Cubic Mn4Co8Si3Ge from first principles

Mn4Co8Si3Ge was modelled from MnCo2Si (Fm-3m) by replacing 25% of the Si by Ge in an ordered pattern.

How was it computed?
Structure relaxed by PBEsol in the program VASP.

Computing times, on virtual CPUs of a shared AMD EPYC server
Method | k-points | One run
PBEsol (VASP) | 6×6×6 | not given
PBEsol+DMFT (w2dynamics) | 8×8×8 | 20 min on 8 CPUs
One run is the wall time to compute the 16-atom cell from scratch, at fixed geometry with those k-points, plus any analysis of its bands, orbitals and charges, which differs between methods. DMFT's k-points and times are for primitive cells, which can have fewer atoms, and one run covers its bands and all the iterations of its loop.

The formation energy's elemental references include antiferromagnetic fcc Mn. The orbital moments come from the runs for the magnetic anisotropy, which add spin-orbit coupling to each method's collinear density on a finer k-mesh than the one listed (in the first method, 8×8×8), with the spins along a cube axis. The element is Mn. Such a moment is a mean over its atoms, is positive along an atom's spin, and counts only what lies near the atom, in a way that differs between programs. In tests, PBEsol's were about right for Ni, but 25 to 40% below the measured ones for Fe and Co. The density of states is a broadened average over interpolated bands, and can be 20% or more from the value at the Fermi level itself. The spins were started parallel, and another order may lie lower.

Where are the atoms?
The crystal is cubic (Pm-3m). Its primitive cell in extended XYZ format, in Å:
16
Lattice="0 0 5.5832 5.5832 0 0 0 5.5832 0" pbc="T T T"
Ge 2.792 2.792 2.792
Si 0 0 2.792
Si 2.792 0 0
Si 0 2.792 0
Mn 0 0 0
Mn 2.792 2.792 0
Mn 0 2.792 2.792
Mn 2.792 0 2.792
Co 1.38 1.38 1.38
Co 4.203 4.203 1.38
Co 1.38 4.203 4.203
Co 4.203 1.38 4.203
Co 4.203 4.203 4.203
Co 1.38 1.38 4.203
Co 4.203 1.38 1.38
Co 1.38 4.203 1.38

What does the calculation predict?
Formation energy (eV/atom): PBEsol gives −0.434
Spin moment per atom (μB): PBEsol gives 1.25
Volume per atom (Å³): PBEsol gives 10.88
Orbital moment of the most magnetic element (μB): PBEsol gives 0.013
Density of states within 0.4 eV of E_F (states/eV per atom): PBEsol gives 0.39

It has no band gap in PBEsol, and the states at the Fermi level are mainly Co d and Mn d. Dynamical mean-field theory (PBEsol+DMFT in w2dynamics; U = 7.3 eV and J = 0.88 eV on Co d; U = 6 eV and J = 0.76 eV on Mn d) describes the paramagnet at 600 K. Such results depend on U and J. The paramagnet is a bad metal, in which d electrons of Mn scatter too strongly to form quasiparticles, so it has no mass enhancement. It has unscreened d moments of up to 3.3 μB.